Trigonal In3Ga4P3Sb4 from first principles

The starting structure is that of GaSb (F-43m), with 3/7 of the Ga replaced by In and 3/7 of the Sb replaced by P in one ordered arrangement.

The geometry is from r2SCAN (VASP, 450 eV cutoff) under symmetry constraints. Values from PBEsol (VASP), the machine-learned potential PET-MAD-S 1.6 and BEEF-vdW (VASP) follow a separate relaxation.

Computing times, on virtual CPUs of a shared AMD EPYC server
Method | k-points | One run
r2SCAN (VASP) | 7×7×7 | 5 min on 16 CPUs
PBEsol (VASP) | 7×7×7 | 2.7 min on 16 CPUs
BEEF-vdW (VASP) | 7×7×7 | 3.7 min on 16 CPUs
HSE06 (VASP) | 4×4×4 | 66 min on 16 CPUs
PET-MAD-S 1.6 | n/a | under 1 s on 1 CPU
One run is the wall time to compute the 14-atom cell from scratch, at fixed geometry with those k-points, plus any analysis of its bands, orbitals and charges, which differs between methods.

The formation energy's elemental references include orthorhombic P. BEEF-vdW is a GGA with nonlocal correlation for dispersion forces, fitted with surface chemistry in mind.

Trigonal, R3m (No. 160, hexagonal axes), with a = 4.261 Å, c = 73.718 Å
P 3a (0, 0, 0.3943), 3a (0, 0, 0.8230), 3a (0, 0, 0.9608)
Ga 3a (0, 0, 0.1475), 3a (0, 0, 0.8551), 3a (0, 0, 0.5701), 3a (0, 0, 0.2853)
In 3a (0, 0, 0.9953), 3a (0, 0, 0.7165), 3a (0, 0, 0.4288)
Sb 3a (0, 0, 0.6783), 3a (0, 0, 0.1115), 3a (0, 0, 0.5343), 3a (0, 0, 0.2492)

Property | r2SCAN | PBEsol | PET-MAD-S 1.6 | BEEF-vdW
Formation energy (eV/atom) | −0.214 | −0.090 | −0.221 | −0.120
Volume per atom (Å³) | 27.60 | 27.24 | 27.57 | 29.07
Bulk modulus (GPa) | n/a | n/a | 53 | n/a

It has no band gap in r2SCAN.

At 0 K, PET-MAD-S 1.6 finds no imaginary vibration in a supercell of 56 atoms.